Relaxed structures: SnSiO4

One point defect at a time was put into SnSiO4: Si vacancy; H interstitial. The perfect cell has 24 atoms. Its lattice was held, and the atoms relaxed.

A neutral Si vacancy in SnSiO4 (C2221), 24-atom cell, spin-polarized, relaxed in PBE (VASP):
{"group": "C2", "cell": {"a": 16.872, "b": 7.432, "c": 7.442, "beta": 116.17}, "sites": [["O", "4c", 0.0229, 0.5834, 0.8829], ["O", "4c", 0.0399, 0.0252, 0.7008], ["O", "4c", 0.0708, 0.3307, 0.0516], ["O", "4c", 0.0801, 0.7719, 0.4962], ["O", "4c", 0.1539, 0.3847, 0.5349], ["O", "4c", 0.1809, 0.9943, 0.1822], ["O", "4c", 0.2094, 0.655, 0.3137], ["O", "4c", 0.2192, 0.2811, 0.9159], ["Si", "2b", 0, 0.8949, 0.5], ["Si", "4c", 0.2453, 0.3321, 0.7335], ["Sn", "4c", 0.1037, 0.5802, 0.3383], ["Sn", "4c", 0.1262, 0.1438, 0.9411]]}

A neutral H interstitial in SnSiO4 (C2221), 24-atom cell, relaxed in PBE (VASP):
25
Lattice="7.4321 0 0 0 7.4422 0 -3.7161 3.7211 7.5708" pbc="T T T"
H 6.63 0.657 0.403
O 2.101 3.55 0.516
O 6.208 7.255 0.676
O 4.119 1.273 1.525
O 0.332 4.966 1.833
Si 5.052 7.456 1.942
Si 1.308 3.656 1.987
O 4.218 6.061 2.062
O 0.447 2.268 2.206
O 2.331 3.811 3.253
O -1.627 7.726 3.357
Sn 3.74 5.093 3.731
Sn -0.078 8.822 3.882
O 5.234 3.923 4.227
O 1.277 7.491 4.351
O 3.281 6.104 5.353
O -0.516 9.821 5.518
Si -1.406 3.764 5.656
Si 2.271 7.375 5.653
O 3.084 8.788 5.836
O -0.435 5.069 5.882
O -2.382 3.659 6.979
O 1.487 7.1 7.077
Sn -0.127 6.073 7.537
Sn -3.413 9.43 7.504
